Computed properties of HfPd6Ge6 (P6/mmm)

HfPd6Ge6 was derived from HfCo6Ge6 (P6/mmm) by replacing Co by Pd.

r2SCAN: meta-GGA DFT (our DFT code), gave the structure
HSE06: hybrid DFT (our DFT code), at the r2SCAN geometry
PBEsol: plane-wave DFT (our DFT code), relaxed for itself
PET-OMat-S: machine-learned potential, relaxed for itself

Computing times, on virtual CPUs of a shared AMD EPYC server
Method | k-points | One run
r2SCAN (our DFT code) | 7×7×4 | 57 s on 1 CPU
r2SCAN (VASP) | 7×7×4 | not given
PBEsol (our DFT code) | 7×7×4 | 37 s on 1 CPU
MS0 (VASP) | 7×7×4 | not given
r2SCAN (our DFT code, second run) | 7×7×4 | 45 s on 1 CPU
HSE06 (our DFT code) | 7×7×4 | 37 s on 12 CPUs
PET-OMat-S | n/a | under 1 s on 1 CPU
One run is the wall time to compute the 13-atom cell from scratch, at fixed geometry with those k-points, plus any analysis of its bands, orbitals and charges, which differs between methods.

A machine-learned potential finds that this structure, once disturbed, distorts and gains at least 64 meV per atom. HSE06 tends to make a metal's bands too wide and its moments too large, so a GGA is often nearer to measurement. The density of states is a broadened average over interpolated bands, and can be 20% or more from the value at the Fermi level itself.

The crystal is hexagonal (P6/mmm). Its primitive cell in fractional coordinates:
a, b, c = 5.532, 5.532, 7.975 Å; α, β, γ = 90°, 90°, 120°
Pd 0.5 0 0.2503
Pd 0.5 0 0.7497
Pd 0.5 0.5 0.2503
Pd 0.5 0.5 0.7497
Pd 0 0.5 0.2503
Pd 0 0.5 0.7497
Ge 0.3333 0.6667 0
Ge 0.6667 0.3333 0
Ge 0.3333 0.6667 0.5
Ge 0.6667 0.3333 0.5
Ge 0 0 0.3396
Ge 0 0 0.6604
Hf 0 0 0

Property | r2SCAN | HSE06 | PBEsol | PET-OMat-S
Formation energy (eV/atom) | −0.307 | n/a | −0.404 | −0.352
Volume per atom (Å³) | 16.26 | n/a | 15.94 | 16.76
Density of states within 0.4 eV of E_F (states/eV per atom) | 0.46 | 0.39 | 0.49 | n/a
Highest phonon at Γ (cm⁻¹) | n/a | n/a | 296 | 275

It has no band gap in r2SCAN. It has none in HSE06 either.

At 0 K, PBEsol finds it unstable, with imaginary vibration at the zone centre (down to 91i cm⁻¹).